Relaxed structures: Cr2Rh

In Cr2Rh, every Cr atom was replaced by Fe, Mo or W. Each began in the structure of Cr2Rh, and the atoms and the lattice relaxed within its symmetry.

Cr2Rh (Fd-3m), relaxed in rev-vdW-DF2 (VASP):
{"group": "Fd-3m", "origin": 2, "cell": {"a": 6.621}, "sites": [["Cr", "16c", 0, 0, 0], ["Rh", "8b", 0.125, 0.125, 0.625]]}

Cr2Rh (Fd-3m), relaxed in LDA (SIESTA):
{"group": "Fd-3m", "origin": 2, "cell": {"a": 6.555}, "sites": [["Cr", "16c", 0, 0, 0], ["Rh", "8b", 0.125, 0.125, 0.625]]}

Fe2Rh (Fd-3m), spin-polarized, relaxed in PBEsol (our DFT code):
{"group": "Fd-3m", "origin": 2, "cell": {"a": 6.554}, "sites": [["Fe", "16c", 0, 0, 0], ["Rh", "8b", 0.125, 0.125, 0.625]]}

Fe2Rh (Fd-3m), spin-polarized, relaxed in rev-vdW-DF2 (VASP):
{"group": "Fd-3m", "origin": 2, "cell": {"a": 6.596}, "sites": [["Fe", "16c", 0, 0, 0], ["Rh", "8b", 0.125, 0.125, 0.625]]}

Fe2Rh (Fd-3m), spin-polarized, relaxed in HISS (our DFT code) (doubtful):
{"group": "Fd-3m", "origin": 2, "cell": {"a": 6.82}, "sites": [["Fe", "16c", 0, 0, 0], ["Rh", "8b", 0.125, 0.125, 0.625]]}

Mo2Rh (Fd-3m), relaxed in PBEsol (our DFT code):
{"group": "Fd-3m", "origin": 2, "cell": {"a": 7.156}, "sites": [["Mo", "16c", 0, 0, 0], ["Rh", "8b", 0.125, 0.125, 0.625]]}

Mo2Rh (Fd-3m), relaxed in rev-vdW-DF2 (VASP):
{"group": "Fd-3m", "origin": 2, "cell": {"a": 7.201}, "sites": [["Mo", "16c", 0, 0, 0], ["Rh", "8b", 0.125, 0.125, 0.625]]}

Mo2Rh (Fd-3m), relaxed in r2SCAN (VASP):
{"group": "Fd-3m", "origin": 2, "cell": {"a": 7.207}, "sites": [["Mo", "16c", 0, 0, 0], ["Rh", "8b", 0.125, 0.125, 0.625]]}

Mo2Rh (Fd-3m), relaxed in HISS (our DFT code):
{"group": "Fd-3m", "origin": 2, "cell": {"a": 7.14}, "sites": [["Mo", "16c", 0, 0, 0], ["Rh", "8b", 0.125, 0.125, 0.625]]}

Mo2Rh (Fd-3m), relaxed in HSE06 (our DFT code):
{"group": "Fd-3m", "origin": 2, "cell": {"a": 7.162}, "sites": [["Mo", "16c", 0, 0, 0], ["Rh", "8b", 0.125, 0.125, 0.625]]}

W2Rh (Fd-3m), relaxed in rev-vdW-DF2 (VASP):
{"group": "Fd-3m", "origin": 2, "cell": {"a": 7.272}, "sites": [["Rh", "8b", 0.125, 0.125, 0.625], ["W", "16c", 0, 0, 0]]}

W2Rh (Fd-3m), relaxed in r2SCAN (VASP):
{"group": "Fd-3m", "origin": 2, "cell": {"a": 7.291}, "sites": [["Rh", "8b", 0.125, 0.125, 0.625], ["W", "16c", 0, 0, 0]]}

W2Rh (Fd-3m), relaxed in HISS (our DFT code):
{"group": "Fd-3m", "origin": 2, "cell": {"a": 7.239}, "sites": [["Rh", "8b", 0.125, 0.125, 0.625], ["W", "16c", 0, 0, 0]]}

W2Rh (Fd-3m), relaxed in HSE06 (our DFT code):
{"group": "Fd-3m", "origin": 2, "cell": {"a": 7.26}, "sites": [["Rh", "8b", 0.125, 0.125, 0.625], ["W", "16c", 0, 0, 0]]}

W2Rh (Fd-3m), relaxed in LDA (SIESTA):
{"group": "Fd-3m", "origin": 2, "cell": {"a": 7.206}, "sites": [["Rh", "8b", 0.125, 0.125, 0.625], ["W", "16c", 0, 0, 0]]}

W2Rh (Fd-3m), held on the lattice of Cr2Rh, relaxed in PBEsol (our DFT code):
{"group": "Fd-3m", "origin": 2, "cell": {"a": 6.596}, "sites": [["Rh", "8b", 0.125, 0.125, 0.625], ["W", "16c", 0, 0, 0]]}

W2Rh (Fd-3m), held on the lattice of Cr2Rh, relaxed in rev-vdW-DF2 (VASP):
{"group": "Fd-3m", "origin": 2, "cell": {"a": 6.621}, "sites": [["Rh", "8b", 0.125, 0.125, 0.625], ["W", "16c", 0, 0, 0]]}

W2Rh (Fd-3m), held on the lattice of Cr2Rh, relaxed in r2SCAN (VASP):
{"group": "Fd-3m", "origin": 2, "cell": {"a": 6.617}, "sites": [["Rh", "8b", 0.125, 0.125, 0.625], ["W", "16c", 0, 0, 0]]}

W2Rh (Fd-3m), held on the lattice of Cr2Rh, relaxed in HISS (our DFT code):
{"group": "Fd-3m", "origin": 2, "cell": {"a": 6.564}, "sites": [["Rh", "8b", 0.125, 0.125, 0.625], ["W", "16c", 0, 0, 0]]}

W2Rh (Fd-3m), held on the lattice of Cr2Rh, relaxed in HSE06 (our DFT code):
{"group": "Fd-3m", "origin": 2, "cell": {"a": 6.589}, "sites": [["Rh", "8b", 0.125, 0.125, 0.625], ["W", "16c", 0, 0, 0]]}
